Relaxed structures: HfNb2WN2

In HfNb2WN2, every Nb atom was replaced by V or Mo. Each began in the structure of HfNb2WN2, and the atoms and the lattice relaxed within its symmetry.

HfNb2WN2 (P4mm), relaxed in PW91 (SIESTA):
{"group": "P4mm", "cell": {"a": 3.16, "c": 8.114}, "sites": [["Hf", "1b", 0.5, 0.5, 0.3501], ["N", "1a", 0, 0, 0.3819], ["N", "1b", 0.5, 0.5, 0.624], ["Nb", "1a", 0, 0, 0.0973], ["Nb", "1b", 0.5, 0.5, 0.8888], ["W", "1a", 0, 0, 0.6579]]}

HfV2WN2 (P4mm), relaxed in PW91 (SIESTA):
{"group": "P4mm", "cell": {"a": 3.108, "c": 7.404}, "sites": [["Hf", "1b", 0.5, 0.5, 0.3328], ["N", "1a", 0, 0, 0.3651], ["N", "1b", 0.5, 0.5, 0.6416], ["V", "1a", 0, 0, 0.0753], ["V", "1b", 0.5, 0.5, 0.9117], ["W", "1a", 0, 0, 0.6735]]}

HfMo2WN2 (P4mm), relaxed in PBEsol (VASP):
{"group": "P4mm", "cell": {"a": 3.086, "c": 7.727}, "sites": [["Hf", "1b", 0.5, 0.5, 0.3381], ["Mo", "1a", 0, 0, 0.0913], ["Mo", "1b", 0.5, 0.5, 0.8984], ["N", "1a", 0, 0, 0.3799], ["N", "1b", 0.5, 0.5, 0.6304], ["W", "1a", 0, 0, 0.6619]]}

HfMo2WN2 (P4mm), relaxed in PW91 (SIESTA):
{"group": "P4mm", "cell": {"a": 3.124, "c": 7.823}, "sites": [["Hf", "1b", 0.5, 0.5, 0.337], ["Mo", "1a", 0, 0, 0.0899], ["Mo", "1b", 0.5, 0.5, 0.8985], ["N", "1a", 0, 0, 0.3806], ["N", "1b", 0.5, 0.5, 0.6306], ["W", "1a", 0, 0, 0.6634]]}
